Relaxed structures: SrHgSi

A uniaxial stress strained SrHgSi along [0001]. Positive strain is tensile. The atoms and the rest of the lattice relaxed, so that the only stress is the imposed one.

SrHgSi (P63/mmc), relaxed in SOGGA (VASP):
{"group": "P6_3/mmc", "cell": {"a": 4.451, "c": 8.773}, "sites": [["Hg", "2c", "1/3", "2/3", 0.25], ["Si", "2d", "1/3", "2/3", 0.75], ["Sr", "2a", 0, 0, 0]]}

SrHgSi (P63/mmc), relaxed in LDA (Quantum ESPRESSO):
{"group": "P6_3/mmc", "cell": {"a": 4.416, "c": 8.684}, "sites": [["Hg", "2c", "1/3", "2/3", 0.25], ["Si", "2d", "1/3", "2/3", 0.75], ["Sr", "2a", 0, 0, 0]]}

SrHgSi (P63/mmc), +0.8% uniaxial strain along [0001], relaxed in r2SCAN (our DFT code) (doubtful: the k-mesh, or the interpolation on it, may be too coarse):
{"group": "P6_3/mmc", "cell": {"a": 4.484, "c": 9.067}, "sites": [["Hg", "2c", "1/3", "2/3", 0.25], ["Si", "2d", "1/3", "2/3", 0.75], ["Sr", "2a", 0, 0, 0]]}

SrHgSi (P63/mmc), +0.8% uniaxial strain along [0001], relaxed in PBEsol (VASP):
{"group": "P6_3/mmc", "cell": {"a": 4.459, "c": 8.911}, "sites": [["Hg", "2c", "1/3", "2/3", 0.25], ["Si", "2d", "1/3", "2/3", 0.75], ["Sr", "2a", 0, 0, 0]]}

SrHgSi (P63/mmc), +0.8% uniaxial strain along [0001], relaxed in SOGGA (VASP):
{"group": "P6_3/mmc", "cell": {"a": 4.446, "c": 8.845}, "sites": [["Hg", "2c", "1/3", "2/3", 0.25], ["Si", "2d", "1/3", "2/3", 0.75], ["Sr", "2a", 0, 0, 0]]}

SrHgSi (P63/mmc), +0.8% uniaxial strain along [0001], relaxed in LDA (SIESTA):
{"group": "P6_3/mmc", "cell": {"a": 4.394, "c": 8.652}, "sites": [["Hg", "2c", "1/3", "2/3", 0.25], ["Si", "2d", "1/3", "2/3", 0.75], ["Sr", "2a", 0, 0, 0]]}

SrHgSi (P63/mmc), +1.6% uniaxial strain along [0001], relaxed in r2SCAN (our DFT code) (doubtful: the k-mesh, or the interpolation on it, may be too coarse):
{"group": "P6_3/mmc", "cell": {"a": 4.48, "c": 9.139}, "sites": [["Hg", "2c", "1/3", "2/3", 0.25], ["Si", "2d", "1/3", "2/3", 0.75], ["Sr", "2a", 0, 0, 0]]}

SrHgSi (P63/mmc), +1.6% uniaxial strain along [0001], relaxed in PBEsol (VASP) (doubtful: the k-mesh, or the interpolation on it, may be too coarse):
{"group": "P6_3/mmc", "cell": {"a": 4.45, "c": 8.981}, "sites": [["Hg", "2c", "1/3", "2/3", 0.25], ["Si", "2d", "1/3", "2/3", 0.75], ["Sr", "2a", 0, 0, 0]]}

SrHgSi (P63/mmc), +1.6% uniaxial strain along [0001], relaxed in SOGGA (VASP) (doubtful: the k-mesh, or the interpolation on it, may be too coarse):
{"group": "P6_3/mmc", "cell": {"a": 4.438, "c": 8.915}, "sites": [["Hg", "2c", "1/3", "2/3", 0.25], ["Si", "2d", "1/3", "2/3", 0.75], ["Sr", "2a", 0, 0, 0]]}

SrHgSi (P63/mmc), +1.6% uniaxial strain along [0001], relaxed in LDA (SIESTA):
{"group": "P6_3/mmc", "cell": {"a": 4.389, "c": 8.721}, "sites": [["Hg", "2c", "1/3", "2/3", 0.25], ["Si", "2d", "1/3", "2/3", 0.75], ["Sr", "2a", 0, 0, 0]]}

SrHgSi (P63/mmc), +2.4% uniaxial strain along [0001], relaxed in r2SCAN (our DFT code) (doubtful: the k-mesh, or the interpolation on it, may be too coarse):
{"group": "P6_3/mmc", "cell": {"a": 4.475, "c": 9.211}, "sites": [["Hg", "2c", "1/3", "2/3", 0.25], ["Si", "2d", "1/3", "2/3", 0.75], ["Sr", "2a", 0, 0, 0]]}

SrHgSi (P63/mmc), +2.4% uniaxial strain along [0001], relaxed in PBEsol (VASP) (doubtful: the k-mesh, or the interpolation on it, may be too coarse):
{"group": "P6_3/mmc", "cell": {"a": 4.443, "c": 9.052}, "sites": [["Hg", "2c", "1/3", "2/3", 0.25], ["Si", "2d", "1/3", "2/3", 0.75], ["Sr", "2a", 0, 0, 0]]}

SrHgSi (P63/mmc), +2.4% uniaxial strain along [0001], relaxed in SOGGA (VASP) (doubtful: the k-mesh, or the interpolation on it, may be too coarse):
{"group": "P6_3/mmc", "cell": {"a": 4.43, "c": 8.985}, "sites": [["Hg", "2c", "1/3", "2/3", 0.25], ["Si", "2d", "1/3", "2/3", 0.75], ["Sr", "2a", 0, 0, 0]]}

SrHgSi (P63/mmc), +2.4% uniaxial strain along [0001], relaxed in LDA (Quantum ESPRESSO) (doubtful: the k-mesh, or the interpolation on it, may be too coarse):
{"group": "P6_3/mmc", "cell": {"a": 4.395, "c": 8.893}, "sites": [["Hg", "2c", "1/3", "2/3", 0.25], ["Si", "2d", "1/3", "2/3", 0.75], ["Sr", "2a", 0, 0, 0]]}

SrHgSi (P63/mmc), +2.4% uniaxial strain along [0001], other dimensions held, relaxed in r2SCAN (our DFT code):
{"group": "P6_3/mmc", "cell": {"a": 4.488, "c": 9.211}, "sites": [["Hg", "2c", "1/3", "2/3", 0.25], ["Si", "2d", "1/3", "2/3", 0.75], ["Sr", "2a", 0, 0, 0]]}

SrHgSi (P63/mmc), +2.4% uniaxial strain along [0001], other dimensions held, relaxed in PBEsol (VASP):
{"group": "P6_3/mmc", "cell": {"a": 4.464, "c": 9.052}, "sites": [["Hg", "2c", "1/3", "2/3", 0.25], ["Si", "2d", "1/3", "2/3", 0.75], ["Sr", "2a", 0, 0, 0]]}

SrHgSi (P63/mmc), +2.4% uniaxial strain along [0001], other dimensions held, relaxed in SOGGA (VASP):
{"group": "P6_3/mmc", "cell": {"a": 4.451, "c": 8.985}, "sites": [["Hg", "2c", "1/3", "2/3", 0.25], ["Si", "2d", "1/3", "2/3", 0.75], ["Sr", "2a", 0, 0, 0]]}

SrHgSi (P63/mmc), +2.4% uniaxial strain along [0001], other dimensions held, relaxed in LDA (SIESTA):
{"group": "P6_3/mmc", "cell": {"a": 4.4, "c": 8.789}, "sites": [["Hg", "2c", "1/3", "2/3", 0.25], ["Si", "2d", "1/3", "2/3", 0.75], ["Sr", "2a", 0, 0, 0]]}
